Relaxed structures: V2W3C2N3

Biaxial strain was applied to V2W3C2N3 in the (001) plane. Positive strain is tensile. Indices refer to the conventional cell of the ordered crystal (Pm). The atoms and the rest of the lattice relaxed, so that the only stress is the imposed one.

V2W3C2N3 (Pm), -3% biaxial strain in the (001) plane, relaxed in LDA (VASP):
{"group": "Pm", "cell": {"a": 4.723, "b": 2.659, "c": 7.543, "beta": 108.19}, "sites": [["C", "1a", 0.3242, 0, 0.9981], ["C", "1a", 0.5435, 0, 0.4076], ["N", "1a", 0.1252, 0, 0.6019], ["N", "1a", 0.7429, 0, 0.8001], ["N", "1a", 0.9382, 0, 0.1926], ["V", "1b", 0.8004, 0.5, 0.6046], ["V", "1b", 0.9954, 0.5, 0.9955], ["W", "1b", 0.1978, 0.5, 0.4008], ["W", "1b", 0.4009, 0.5, 0.7995], ["W", "1b", 0.5982, 0.5, 0.1993]]}

V2W3C2N3 (Pm), -1.5% biaxial strain in the (001) plane, relaxed in LDA (VASP):
{"group": "Pm", "cell": {"a": 4.796, "b": 2.7, "c": 7.489, "beta": 108.62}, "sites": [["C", "1a", 0.3243, 0, 0.9982], ["C", "1a", 0.5413, 0, 0.4072], ["N", "1a", 0.1253, 0, 0.6014], ["N", "1a", 0.7413, 0, 0.8003], ["N", "1a", 0.9369, 0, 0.1933], ["V", "1b", 0.8011, 0.5, 0.6046], ["V", "1b", 0.9965, 0.5, 0.9957], ["W", "1b", 0.1988, 0.5, 0.4001], ["W", "1b", 0.4019, 0.5, 0.7994], ["W", "1b", 0.5993, 0.5, 0.1998]]}

V2W3C2N3 (Pm), +1.5% biaxial strain in the (001) plane, relaxed in LDA (VASP):
{"group": "Pm", "cell": {"a": 4.942, "b": 2.782, "c": 7.407, "beta": 109.4}, "sites": [["C", "1a", 0.3256, 0, 0.9983], ["C", "1a", 0.5375, 0, 0.4062], ["N", "1a", 0.1268, 0, 0.6006], ["N", "1a", 0.7389, 0, 0.8006], ["N", "1a", 0.9352, 0, 0.1946], ["V", "1b", 0.8014, 0.5, 0.6048], ["V", "1b", 0.9975, 0.5, 0.9958], ["W", "1b", 0.1998, 0.5, 0.3989], ["W", "1b", 0.4032, 0.5, 0.7993], ["W", "1b", 0.6007, 0.5, 0.2009]]}

V2W3C2N3 (Pm), +3% biaxial strain in the (001) plane, relaxed in LDA (VASP):
{"group": "Pm", "cell": {"a": 5.015, "b": 2.823, "c": 7.38, "beta": 109.78}, "sites": [["C", "1a", 0.3268, 0, 0.9983], ["C", "1a", 0.5358, 0, 0.4057], ["N", "1a", 0.1283, 0, 0.6003], ["N", "1a", 0.738, 0, 0.8007], ["N", "1a", 0.9348, 0, 0.1953], ["V", "1b", 0.801, 0.5, 0.6049], ["V", "1b", 0.9976, 0.5, 0.9957], ["W", "1b", 0.2, 0.5, 0.3984], ["W", "1b", 0.4036, 0.5, 0.7993], ["W", "1b", 0.6009, 0.5, 0.2014]]}

V2W3C2N3 (Pm), +3% biaxial strain in the (001) plane, other dimensions held, relaxed in LDA (VASP):
{"group": "Pm", "cell": {"a": 5.015, "b": 2.823, "c": 7.468, "beta": 109.54}, "sites": [["C", "1a", 0.3274, 0, 0.9982], ["C", "1a", 0.5356, 0, 0.4051], ["N", "1a", 0.1289, 0, 0.6006], ["N", "1a", 0.7376, 0, 0.8006], ["N", "1a", 0.935, 0, 0.1959], ["V", "1b", 0.8006, 0.5, 0.6045], ["V", "1b", 0.9976, 0.5, 0.9959], ["W", "1b", 0.1999, 0.5, 0.3988], ["W", "1b", 0.4035, 0.5, 0.7995], ["W", "1b", 0.6005, 0.5, 0.2011]]}
